Relaxed structures: KLaIrO4

The amount of N in KLaIrO4 was varied, by putting it in place of one O atom (next to 1 Ir) in cells of 35, 14 and 7 atoms. In each cell the atoms and the lattice relaxed.

N substituting for O (next to 1 Ir) in KLaIrO4 (I4mm), 5% N, relaxed in PBEsol (VASP):
{"group": "I4", "cell": {"a": 8.733, "c": 12.525}, "sites": [["Ir", "2a", 0, 0, 0.7971], ["Ir", "8c", 0.0992, 0.2993, 0.2907], ["K", "2a", 0, 0, 0.1551], ["K", "8c", 0.1, 0.3003, 0.6526], ["La", "2a", 0, 0, 0.4498], ["La", "8c", 0.0973, 0.2982, 0.9485], ["N", "2a", 0, 0, 0.9525], ["O", "2a", 0, 0, 0.6287], ["O", "4b", 0, 0.5, 0.3139], ["O", "8c", 0.0982, 0.299, 0.1273], ["O", "8c", 0.0994, 0.7999, 0.3156], ["O", "8c", 0.1013, 0.7997, 0.8079], ["O", "8c", 0.1016, 0.3014, 0.4546]]}

N substituting for O (next to 1 Ir) in KLaIrO4 (I4mm), 12.5% N, relaxed in PBEsol (VASP):
14
Lattice="0 0 -5.533 2.2333 -5.0607 0 -5.7377 -2.5321 2.7665" pbc="T T T"
La -2.92 -4.312 -2.766
O -0.869 -3.407 -2.766
Ir 0.995 -2.584 -2.766
N -4.001 -1.766 -2.766
K -1.669 -0.736 -2.766
O -3.929 -6.259 -1.373
O -5.038 -3.745 -1.373
O -2.856 -4.283 0
K -0.58 -3.279 0
La -4.028 -1.778 0
O -1.949 -0.86 0
Ir -0.04 -0.018 0
O -3.929 -6.259 1.373
O -5.038 -3.745 1.373

N substituting for O (next to 1 Ir) in KLaIrO4 (I4mm), 25% N, relaxed in PBEsol (VASP):
7
Lattice="1.1244 -2.5478 2.7849 -1.1244 2.5478 2.7849 -4.5938 -5.0713 0" pbc="T T T"
O -5.036 -3.744 1.392
La -2.907 -4.327 2.785
O -0.81 -3.401 2.785
Ir 1.076 -2.569 2.785
N -4.001 -1.765 2.785
K -1.663 -0.734 2.785
O -5.036 -3.744 4.177
